Crystal record: Cr3TaCN3 (P3m1)

Cr3TaCN3 was derived from Mo3RuCN3 (P3m1; itself made from MoN by substitution) by replacing Mo by Cr, then replacing Ru by Ta.

How was it computed?
Structure relaxed by PBEsol in our DFT code. Relaxed separately: the machine-learned potential PET-OMat-S.

Computing times, on virtual CPUs of a shared Intel Xeon (Granite Rapids) server
Method | k-points | One run
PBEsol (our DFT code) | 15×15×3 | 53 s on 1 CPU
SCAN (VASP) | 15×15×3 | not given
PET-OMat-S | n/a | under 1 s on 1 CPU
One run is the wall time to compute the 8-atom cell from scratch, at fixed geometry with those k-points, plus any analysis of its bands, orbitals and charges, which differs between methods.

The density of states is a broadened average over interpolated bands, and can be 20% or more from the value at the Fermi level itself. The properties listed below are for a state with no moment on Cr. The formation energy's elemental references include diamond-cubic C.

Where are the atoms?
{"space_group": "P3m1 (No. 156)", "abc_angstrom": [2.761, 2.761, 10.558], "angles": [90, 90, 120], "sites": [["C", "1b", 0.3333, 0.6667, 0.3943], ["N", "1c", 0.6667, 0.3333, 0.6341], ["N", "1c", 0.6667, 0.3333, 0.8684], ["N", "1b", 0.3333, 0.6667, 0.1059], ["Cr", "1a", 0, 0, 0.7507], ["Cr", "1a", 0, 0, 0.5106], ["Cr", "1a", 0, 0, 0.9881], ["Ta", "1a", 0, 0, 0.2478]]}

What is known of its stability?
At 0 K, PET-OMat-S finds it unstable, with imaginary vibration in a supercell of 32 atoms (down to 140i cm⁻¹).

What does the calculation predict?
Property | PBEsol | PET-OMat-S
Formation energy (eV/atom) | −0.581 | −0.481
Volume per atom (Å³) | 8.71 | 9.07
Bulk modulus (GPa) | n/a | 277
Density of states at E_F (states/eV per atom) | 0.41 | n/a

It has no band gap in PBEsol, and the states at the Fermi level are mainly Cr d.